Relaxed structures: CsAgCl2

In CsAgCl2, a fraction x of the Ag atoms was replaced by Li. Every composition used one cell of 8 atoms with 2 of these sites, and the atoms and the lattice relaxed.

CsAgCl2 (P4/nmm), relaxed in PBEsol (VASP):
{"group": "P4/nmm", "origin": 2, "cell": {"a": 4.966, "c": 9.733}, "sites": [["Ag", "2c", 0.25, 0.25, 0.8989], ["Cl", "2a", 0.25, 0.75, 0], ["Cl", "2c", 0.25, 0.25, 0.6448], ["Cs", "2c", 0.25, 0.25, 0.2944]]}

CsAgCl2 (P4/nmm), relaxed in PBE (GPAW):
{"group": "P4/nmm", "origin": 2, "cell": {"a": 5.12, "c": 10.033}, "sites": [["Ag", "2c", 0.25, 0.25, 0.9013], ["Cl", "2a", 0.25, 0.75, 0], ["Cl", "2c", 0.25, 0.25, 0.648], ["Cs", "2c", 0.25, 0.25, 0.2998]]}

CsAgCl2 (P4/nmm), relaxed in PBE+D3(BJ) (CP2K):
{"group": "P4/nmm", "origin": 2, "cell": {"a": 5.06, "c": 9.932}, "sites": [["Ag", "2c", 0.25, 0.25, 0.8999], ["Cl", "2a", 0.25, 0.75, 0], ["Cl", "2c", 0.25, 0.25, 0.6453], ["Cs", "2c", 0.25, 0.25, 0.2966]]}

Cs2LiAgCl4 (P4mm), unstable to distortion according to a learned potential, relaxed in PBE (GPAW):
{"group": "P4mm", "cell": {"a": 5.033, "c": 9.881}, "sites": [["Ag", "1b", 0.5, 0.5, 0.092], ["Cl", "1a", 0, 0, 0.6687], ["Cl", "1b", 0.5, 0.5, 0.3494], ["Cl", "2c", 0, 0.5, 0.9841], ["Cs", "1a", 0, 0, 0.3111], ["Cs", "1b", 0.5, 0.5, 0.7031], ["Li", "1a", 0, 0, 0.9075]]}

Cs2LiAgCl4 (P4mm), unstable to distortion according to a learned potential, relaxed in PBE+D3(BJ) (CP2K):
{"group": "P4mm", "cell": {"a": 4.982, "c": 9.766}, "sites": [["Ag", "1b", 0.5, 0.5, 0.0935], ["Cl", "1a", 0, 0, 0.6683], ["Cl", "1b", 0.5, 0.5, 0.3522], ["Cl", "2c", 0, 0.5, 0.984], ["Cs", "1a", 0, 0, 0.3064], ["Cs", "1b", 0.5, 0.5, 0.7042], ["Li", "1a", 0, 0, 0.9075]]}

CsLiCl2 (P4/nmm), relaxed in PBEsol (VASP):
{"group": "P4/nmm", "origin": 2, "cell": {"a": 4.842, "c": 9.361}, "sites": [["Cl", "2a", 0.25, 0.75, 0], ["Cl", "2c", 0.25, 0.25, 0.6697], ["Cs", "2c", 0.25, 0.25, 0.3021], ["Li", "2c", 0.25, 0.25, 0.9186]]}
